Relaxed structures: Hg5SSe4

Films of Hg5SSe4 with (11-20) faces were cut to different thicknesses. Each has the bulk's composition, and bare surfaces. Indices refer to the conventional cell of the ordered crystal (R3m). On the cubic axes of the simpler crystal in which S and Se aren't told apart, (11-20) is of the type {110}. The in-plane lattice was held at the bulk's, and all atoms relaxed.

The (11-20) surface of Hg5SSe4 (R3m), 4.3 Å film, relaxed in PBEsol (VASP):
20
Lattice="17.7788 0.0001 0 -1.0441 7.3889 0 0 0 15.1542" pbc="T T F"
Se 4.321 1.673 6.246
Se 7.465 4.672 6.246
Se 0.131 6.075 6.248
Se 11.671 0.277 6.262
S 14.802 3.153 6.444
Hg 14.006 0.916 7.229
Hg 6.649 2.378 7.207
Hg 17.077 3.815 7.248
Hg 9.796 5.369 7.199
Hg 2.461 6.771 7.212
Hg 17.599 0.12 7.906
Hg 2.983 3.076 7.942
Hg 13.484 4.61 7.925
Hg 6.127 6.073 7.947
Hg 10.318 1.675 7.955
S 14.28 6.847 8.711
Se 7.987 0.977 8.908
Se 0.653 2.38 8.906
Se 11.149 3.972 8.892
Se 3.799 5.367 8.909

The (11-20) surface of Hg5SSe4 (R3m), 6.5 Å film, relaxed in PBEsol (VASP):
30
Lattice="17.7788 0.0001 0 -1.0441 7.3889 0 0 0 17.3084" pbc="T T F"
Se 11.594 0.387 6.307
Se 4.178 1.836 6.298
Se 7.327 4.808 6.298
Se -0.055 6.273 6.302
S 14.673 3.257 6.466
Hg 6.622 2.394 6.949
Hg 9.766 5.387 6.933
Hg 2.393 6.823 6.95
Hg 14.028 0.929 7.021
Hg 17.017 3.882 6.962
Se 8.018 0.972 8.654
Hg 10.72 1.276 8.654
Se 0.632 2.428 8.654
Hg 3.328 2.716 8.654
Se 11.139 3.952 8.654
Hg 13.81 4.279 8.654
Se 3.781 5.391 8.654
Hg 6.48 5.696 8.654
S 14.251 6.856 8.654
Hg -0.932 7.165 8.654
Hg 14.028 0.929 10.288
Hg 17.017 3.882 10.346
Hg 6.622 2.394 10.36
Hg 9.766 5.387 10.375
Hg 2.393 6.823 10.359
S 14.673 3.257 10.842
Se 11.594 0.387 11.001
Se 4.178 1.836 11.01
Se 7.327 4.808 11.011
Se -0.055 6.273 11.006

The (11-20) surface of Hg5SSe4 (R3m), 8.6 Å film, relaxed in PBEsol (VASP):
40
Lattice="17.7788 0.0001 0 -1.0441 7.3889 0 0 0 19.4626" pbc="T T F"
Se 4.245 1.747 6.228
Se 7.423 4.729 6.227
Se 0.029 6.158 6.242
Se 11.667 0.316 6.259
S 14.73 3.189 6.491
Hg 6.605 2.411 7.115
Hg 9.779 5.392 7.124
Hg 2.393 6.818 7.126
Hg 17.032 3.864 7.184
Hg 13.995 0.926 7.259
Hg 10.479 1.509 8.234
Hg 3.125 2.935 8.247
Hg 6.285 5.923 8.231
Hg 16.659 7.348 8.247
Hg 13.644 4.497 8.295
Se 3.75 5.438 8.849
S 14.228 6.902 8.847
Se 7.947 1.034 8.852
Se 0.597 2.442 8.878
Se 11.104 4.006 8.868
Se 11.626 0.311 10.595
Se 4.272 1.744 10.614
S 14.75 3.208 10.616
Se 7.425 4.728 10.611
Se 0.075 6.136 10.585
Hg 14.166 0.802 11.167
Hg 6.807 2.229 11.231
Hg 17.181 3.654 11.216
Hg 9.956 5.204 11.228
Hg 2.603 6.629 11.216
Hg 13.473 4.621 12.203
Hg 17.554 0.17 12.278
Hg 10.301 1.697 12.339
Hg 2.915 3.123 12.337
Hg 6.083 6.105 12.348
S 14.208 6.884 12.972
Se 7.945 1.034 13.235
Se 0.551 2.464 13.221
Se 11.145 4.011 13.204
Se 3.723 5.442 13.234
